Monoclinic MgHgO10 from first principles

MgHgO10 was modelled from MgCdS10 (C2/m; itself made from CdCrO4 by substitution) by replacing Cd by Hg, then replacing S by O.

How was it computed?
PBE+D3(BJ): plane-wave DFT (VASP), gave the structure

Computing times, on virtual CPUs of a shared server
Method | k-points | One run
PBE+D3(BJ) (VASP) | 6×6×5 | 2.9 min on 2 CPUs
One run is the wall time to compute the 12-atom cell from scratch, at fixed geometry with those k-points, plus any analysis of its bands, orbitals and charges, which differs between methods.

An atom moved by 0.9 Å as the cell relaxed, so its bonds may not be those that it was built with. A machine-learned potential finds that this structure, once disturbed, distorts and gains at least 24 meV per atom.

Where are the atoms?
The crystal is monoclinic (C2/m). Its primitive cell in extended XYZ format, in Å:
12
Lattice="3.6538 -3.2996 -0.9783 3.6538 3.2996 -0.9783 -1.4902 0 6.9677" pbc="T T T"
Mg -0.745 0 3.484
O 0.06 -1.106 5.14
O 5.758 1.106 -0.129
O 5.758 -1.106 -0.129
O 0.06 1.106 5.14
O 0.883 0 5.349
O 4.702 0 2.471
O 4.935 0 -0.338
O 1.115 0 2.54
O 3.56 0 1.886
O 2.257 0 3.125
Hg 0 0 0

Mg has 8 O at 2.09 to 2.48 Å.

What does the calculation predict?
Method | Formation energy (eV/atom) | Volume per atom (Å³)
PBE+D3(BJ) | −0.146 | 13.20

It has no band gap in PBE+D3(BJ).